Relaxed structures: Ca2PdCuP2

In Ca2PdCuP2, every Cu atom was replaced by Zn, Ag or Au. Each began in the structure of Ca2PdCuP2, and the atoms and the lattice relaxed within its symmetry.

Ca2PdCuP2 (P-6m2), relaxed in rVV10 (VASP):
{"group": "P-6m2", "cell": {"a": 4.087, "c": 8.178}, "sites": [["Ca", "2g", 0, 0, 0.2512], ["Cu", "1f", "2/3", "1/3", 0.5], ["P", "1d", "1/3", "2/3", 0.5], ["P", "1e", "2/3", "1/3", 0], ["Pd", "1c", "1/3", "2/3", 0]]}

Ca2PdCuP2 (P-6m2), relaxed in MS1 (VASP):
{"group": "P-6m2", "cell": {"a": 4.044, "c": 8.256}, "sites": [["Ca", "2g", 0, 0, 0.2505], ["Cu", "1f", "2/3", "1/3", 0.5], ["P", "1d", "1/3", "2/3", 0.5], ["P", "1e", "2/3", "1/3", 0], ["Pd", "1c", "1/3", "2/3", 0]]}

Ca2PdCuP2 (P-6m2), relaxed in vdW-DF-cx (SIESTA):
{"group": "P-6m2", "cell": {"a": 4.041, "c": 8.023}, "sites": [["Ca", "2g", 0, 0, 0.2511], ["Cu", "1f", "2/3", "1/3", 0.5], ["P", "1d", "1/3", "2/3", 0.5], ["P", "1e", "2/3", "1/3", 0], ["Pd", "1c", "1/3", "2/3", 0]]}

Ca2PdZnP2 (P-6m2), relaxed in PBEsol (our DFT code):
{"group": "P-6m2", "cell": {"a": 4.056, "c": 8.218}, "sites": [["Ca", "2g", 0, 0, 0.2301], ["P", "1d", "1/3", "2/3", 0.5], ["P", "1e", "2/3", "1/3", 0], ["Pd", "1c", "1/3", "2/3", 0], ["Zn", "1f", "2/3", "1/3", 0.5]]}

Ca2PdZnP2 (P-6m2), relaxed in rVV10 (VASP):
{"group": "P-6m2", "cell": {"a": 4.16, "c": 8.257}, "sites": [["Ca", "2g", 0, 0, 0.2267], ["P", "1d", "1/3", "2/3", 0.5], ["P", "1e", "2/3", "1/3", 0], ["Pd", "1c", "1/3", "2/3", 0], ["Zn", "1f", "2/3", "1/3", 0.5]]}

Ca2PdZnP2 (P-6m2), relaxed in MS1 (VASP):
{"group": "P-6m2", "cell": {"a": 4.087, "c": 8.481}, "sites": [["Ca", "2g", 0, 0, 0.2278], ["P", "1d", "1/3", "2/3", 0.5], ["P", "1e", "2/3", "1/3", 0], ["Pd", "1c", "1/3", "2/3", 0], ["Zn", "1f", "2/3", "1/3", 0.5]]}

Ca2PdZnP2 (P-6m2), relaxed in SCAN (VASP):
{"group": "P-6m2", "cell": {"a": 4.057, "c": 8.399}, "sites": [["Ca", "2g", 0, 0, 0.2281], ["P", "1d", "1/3", "2/3", 0.5], ["P", "1e", "2/3", "1/3", 0], ["Pd", "1c", "1/3", "2/3", 0], ["Zn", "1f", "2/3", "1/3", 0.5]]}

Ca2PdZnP2 (P-6m2), relaxed in vdW-DF-cx (SIESTA):
{"group": "P-6m2", "cell": {"a": 4.118, "c": 8.01}, "sites": [["Ca", "2g", 0, 0, 0.2293], ["P", "1d", "1/3", "2/3", 0.5], ["P", "1e", "2/3", "1/3", 0], ["Pd", "1c", "1/3", "2/3", 0], ["Zn", "1f", "2/3", "1/3", 0.5]]}

Ca2PdAgP2 (P-6m2), relaxed in PBEsol (our DFT code):
{"group": "P-6m2", "cell": {"a": 4.138, "c": 8.029}, "sites": [["Ag", "1f", "2/3", "1/3", 0.5], ["Ca", "2g", 0, 0, 0.2428], ["P", "1d", "1/3", "2/3", 0.5], ["P", "1e", "2/3", "1/3", 0], ["Pd", "1c", "1/3", "2/3", 0]]}

Ca2PdAgP2 (P-6m2), relaxed in rVV10 (VASP):
{"group": "P-6m2", "cell": {"a": 4.23, "c": 8.116}, "sites": [["Ag", "1f", "2/3", "1/3", 0.5], ["Ca", "2g", 0, 0, 0.2428], ["P", "1d", "1/3", "2/3", 0.5], ["P", "1e", "2/3", "1/3", 0], ["Pd", "1c", "1/3", "2/3", 0]]}

Ca2PdAgP2 (P-6m2), relaxed in MS1 (VASP):
{"group": "P-6m2", "cell": {"a": 4.179, "c": 8.216}, "sites": [["Ag", "1f", "2/3", "1/3", 0.5], ["Ca", "2g", 0, 0, 0.2432], ["P", "1d", "1/3", "2/3", 0.5], ["P", "1e", "2/3", "1/3", 0], ["Pd", "1c", "1/3", "2/3", 0]]}

Ca2PdAgP2 (P-6m2), relaxed in SCAN (VASP):
{"group": "P-6m2", "cell": {"a": 4.152, "c": 8.125}, "sites": [["Ag", "1f", "2/3", "1/3", 0.5], ["Ca", "2g", 0, 0, 0.2428], ["P", "1d", "1/3", "2/3", 0.5], ["P", "1e", "2/3", "1/3", 0], ["Pd", "1c", "1/3", "2/3", 0]]}

Ca2PdAgP2 (P-6m2), relaxed in vdW-DF-cx (SIESTA):
{"group": "P-6m2", "cell": {"a": 4.184, "c": 7.922}, "sites": [["Ag", "1f", "2/3", "1/3", 0.5], ["Ca", "2g", 0, 0, 0.2435], ["P", "1d", "1/3", "2/3", 0.5], ["P", "1e", "2/3", "1/3", 0], ["Pd", "1c", "1/3", "2/3", 0]]}

Ca2PdAuP2 (P-6m2), relaxed in PBEsol (our DFT code):
{"group": "P-6m2", "cell": {"a": 4.121, "c": 8.11}, "sites": [["Au", "1f", "2/3", "1/3", 0.5], ["Ca", "2g", 0, 0, 0.241], ["P", "1d", "1/3", "2/3", 0.5], ["P", "1e", "2/3", "1/3", 0], ["Pd", "1c", "1/3", "2/3", 0]]}

Ca2PdAuP2 (P-6m2), relaxed in rVV10 (VASP):
{"group": "P-6m2", "cell": {"a": 4.213, "c": 8.202}, "sites": [["Au", "1f", "2/3", "1/3", 0.5], ["Ca", "2g", 0, 0, 0.2402], ["P", "1d", "1/3", "2/3", 0.5], ["P", "1e", "2/3", "1/3", 0], ["Pd", "1c", "1/3", "2/3", 0]]}

Ca2PdAuP2 (P-6m2), relaxed in MS1 (VASP):
{"group": "P-6m2", "cell": {"a": 4.152, "c": 8.297}, "sites": [["Au", "1f", "2/3", "1/3", 0.5], ["Ca", "2g", 0, 0, 0.2417], ["P", "1d", "1/3", "2/3", 0.5], ["P", "1e", "2/3", "1/3", 0], ["Pd", "1c", "1/3", "2/3", 0]]}

Ca2PdAuP2 (P-6m2), relaxed in SCAN (VASP):
{"group": "P-6m2", "cell": {"a": 4.116, "c": 8.23}, "sites": [["Au", "1f", "2/3", "1/3", 0.5], ["Ca", "2g", 0, 0, 0.2431], ["P", "1d", "1/3", "2/3", 0.5], ["P", "1e", "2/3", "1/3", 0], ["Pd", "1c", "1/3", "2/3", 0]]}

Ca2PdAuP2 (P-6m2), relaxed in vdW-DF-cx (SIESTA):
{"group": "P-6m2", "cell": {"a": 4.166, "c": 8.003}, "sites": [["Au", "1f", "2/3", "1/3", 0.5], ["Ca", "2g", 0, 0, 0.2424], ["P", "1d", "1/3", "2/3", 0.5], ["P", "1e", "2/3", "1/3", 0], ["Pd", "1c", "1/3", "2/3", 0]]}

Ca2PdAgP2 (P-6m2), held on the lattice of Ca2PdCuP2, relaxed in r2SCAN (our DFT code):
{"group": "P-6m2", "cell": {"a": 4.034, "c": 8.168}, "sites": [["Ag", "1f", "2/3", "1/3", 0.5], ["Ca", "2g", 0, 0, 0.2431], ["P", "1d", "1/3", "2/3", 0.5], ["P", "1e", "2/3", "1/3", 0], ["Pd", "1c", "1/3", "2/3", 0]]}

Ca2PdAgP2 (P-6m2), held on the lattice of Ca2PdCuP2, relaxed in PBEsol (our DFT code):
{"group": "P-6m2", "cell": {"a": 4.003, "c": 8.094}, "sites": [["Ag", "1f", "2/3", "1/3", 0.5], ["Ca", "2g", 0, 0, 0.2431], ["P", "1d", "1/3", "2/3", 0.5], ["P", "1e", "2/3", "1/3", 0], ["Pd", "1c", "1/3", "2/3", 0]]}

Ca2PdAgP2 (P-6m2), held on the lattice of Ca2PdCuP2, relaxed in rVV10 (VASP):
{"group": "P-6m2", "cell": {"a": 4.087, "c": 8.178}, "sites": [["Ag", "1f", "2/3", "1/3", 0.5], ["Ca", "2g", 0, 0, 0.2432], ["P", "1d", "1/3", "2/3", 0.5], ["P", "1e", "2/3", "1/3", 0], ["Pd", "1c", "1/3", "2/3", 0]]}

Ca2PdAgP2 (P-6m2), held on the lattice of Ca2PdCuP2, relaxed in MS1 (VASP):
{"group": "P-6m2", "cell": {"a": 4.044, "c": 8.256}, "sites": [["Ag", "1f", "2/3", "1/3", 0.5], ["Ca", "2g", 0, 0, 0.243], ["P", "1d", "1/3", "2/3", 0.5], ["P", "1e", "2/3", "1/3", 0], ["Pd", "1c", "1/3", "2/3", 0]]}

Ca2PdAgP2 (P-6m2), held on the lattice of Ca2PdCuP2, relaxed in SCAN (VASP):
{"group": "P-6m2", "cell": {"a": 4.017, "c": 8.181}, "sites": [["Ag", "1f", "2/3", "1/3", 0.5], ["Ca", "2g", 0, 0, 0.2437], ["P", "1d", "1/3", "2/3", 0.5], ["P", "1e", "2/3", "1/3", 0], ["Pd", "1c", "1/3", "2/3", 0]]}

Ca2PdAgP2 (P-6m2), held on the lattice of Ca2PdCuP2, relaxed in vdW-DF-cx (SIESTA):
{"group": "P-6m2", "cell": {"a": 4.041, "c": 8.024}, "sites": [["Ag", "1f", "2/3", "1/3", 0.5], ["Ca", "2g", 0, 0, 0.2437], ["P", "1d", "1/3", "2/3", 0.5], ["P", "1e", "2/3", "1/3", 0], ["Pd", "1c", "1/3", "2/3", 0]]}
